Crystal record: Ta2Nb2CN3 (P-6m2)

The starting structure is that of NbN (P6_3/mmc), with 1/2 of the Nb replaced by Ta and 1/4 of the N replaced by C in one ordered arrangement.

PBE: plane-wave DFT (GPAW), gave the structure
SevenNet-l3i5: machine-learned potential, relaxed for itself

Computing times, on virtual CPUs of a shared server
Method | k-points | One run
PBE (GPAW) | 13×13×3 | 3.1 min on 2 CPUs
SCAN (VASP) | 13×13×3 | not given
SevenNet-l3i5 | n/a | under 1 s on 1 CPU
One run is the wall time to compute the 8-atom cell from scratch, at fixed geometry with those k-points, plus any analysis of its bands, orbitals and charges, which differs between methods.

A machine-learned potential finds that this structure, once disturbed, distorts and gains at least 10 meV per atom. The density of states is a broadened average over interpolated bands, and can be 20% or more from the value at the Fermi level itself. The formation energy's elemental references include diamond-cubic C. The k-mesh alone can make changes of about 3% in the density of states, so its trend here is hardly resolved.

The crystal is hexagonal (P-6m2). Its primitive cell in extended XYZ format, in Å:
8
Lattice="-1.5478 2.6809 0 -1.5478 -2.6809 0 0 0 10.6598" pbc="T T T"
C -1.548 0.894 0
N 0 0 7.999
N 0 0 2.661
N -1.548 -0.894 5.33
Nb -1.548 0.894 6.728
Nb -1.548 0.894 3.931
Ta -1.548 -0.894 9.256
Ta -1.548 -0.894 1.404

Property | PBE | SevenNet-l3i5
Formation energy (eV/atom) | −0.835 | −0.746
Volume per atom (Å³) | 11.06 | 11.15
Bulk modulus (GPa) | n/a | 322
Density of states at E_F (states/eV per atom) | 0.38 | n/a

It has no band gap in PBE, and the states at the Fermi level are mainly Nb d and Ta d. With 17×17×4 k-points in place of 13×13×3, PBE gives a density of states at E_F of 0.43 states/eV per atom.

At 0 K, SevenNet-l3i5 finds no imaginary vibration in a supercell of 32 atoms.